Relaxed structures: HfTiSe2Te2

Sheets with different numbers of (100) layers were taken from layered HfTiSe2Te2, stacked as in the bulk. Indices refer to the conventional cell of the ordered crystal (P2/m). Each sheet stands free in vacuum, and its atoms and in-plane lattice relaxed.

A sheet of HfTiSe2Te2 (P2/m), 1 layer, relaxed in PBE+D3(BJ) (GPAW):
6
Lattice="3.6679 0 0 0 6.4164 0 0 0 16.7177" pbc="T T F"
Te 0 2.078 6.486
Se 1.834 5.394 6.862
Ti 0 0 8.359
Hf 1.834 3.208 8.359
Se 1.834 1.023 9.856
Te 0 4.338 10.232

A sheet of HfTiSe2Te2 (P2/m), 2 layers, relaxed in PBE+D3(BJ) (GPAW):
12
Lattice="3.659 0 0 0 6.4008 0 0 0 23.0101" pbc="T T F"
Te 0 2.072 6.447
Se 1.829 5.386 6.821
Hf 1.829 3.203 8.327
Ti 0 6.4 8.325
Se 1.829 1.023 9.827
Te 0 4.334 10.188
Te 0 1.886 12.822
Se 1.829 5.198 13.184
Hf 1.829 3.017 14.683
Ti 0 6.222 14.685
Se 1.829 0.835 16.189
Te 0 4.149 16.563
